BaMn4B (Pnma)

The starting structure is that of BaPd4B (Pnma), with Pd replaced by Mn.

VASP relaxed the atoms and the lattice in PBE, with PBE PAW potentials (B, Mn_pv, Ba_sv_GW), a 520 eV cutoff, Gaussian smearing of 0.1 eV and 5×5×2 k-points along the computed cell's own vectors. The spins are collinear and spin–orbit coupling is left out, so no moment has an orbital part. An atom's moment is the part within a sphere round it, so the atoms' moments needn't add up to the cell's. In a test, such moments on V to Ni lay typically 0.2 to 0.4 μB from measured ordered moments.

Computing times, on virtual CPUs of a shared server
Method | k-points | Work | Runs | Total CPU time
PBE (VASP) | 5×5×2 | 1 cell of 24 atoms, relaxed | 5 | 8 h
A total includes any relaxation, mostly from another method's geometry, and further runs for band edges, spin states, other properties or references, whose cells and meshes can differ.

The PBE formation energy is against the pure elements, each relaxed by the same method, and has no fitted corrections. In a test on known compounds, such values lay typically 0.05 eV per atom from measured enthalpies, and over 0.18 in one case of ten.

Property | Method and value
Net spin moment of the 24-atom cell | PBE gives 46.77 μB
Formation energy | PBE gives 0.376 eV/atom
Volume | PBE gives 16.43 Å³ per atom

In PBE the state given has parallel spins, and no gap or one of under 0.1 eV. Its spins started with sizes of 4 μB on Mn. The crystal was relaxed from a start with parallel spins. No other order was tried, so the true one is left open. The relaxation kept the symmetry of the atoms and their starting spins. Any distortions of under 0.02 Å were then averaged out.

As the formation energy is positive, the crystal is unstable against its elements in this method.

The crystal is orthorhombic, Pnma (No. 62), with a = 5.975 Å, b = 5.671 Å, c = 11.634 Å. These and the sites are of the conventional cell, and the computed one has 24 atoms.

Element | Site | Position | Spin moment in PBE (μB)
B | 4c | 0.0902, 1/4, 0.9587 | −0.21
Mn | 4c | 0.1011, 1/4, 0.7648 | 3.26
Mn | 4c | 0.0603, 3/4, 0.4439 | 2.97
Mn | 8d | 0.1795, 0.5248, 0.0774 | 2.70
Ba | 4c | 0.2081, 1/4, 0.3307 | 0.01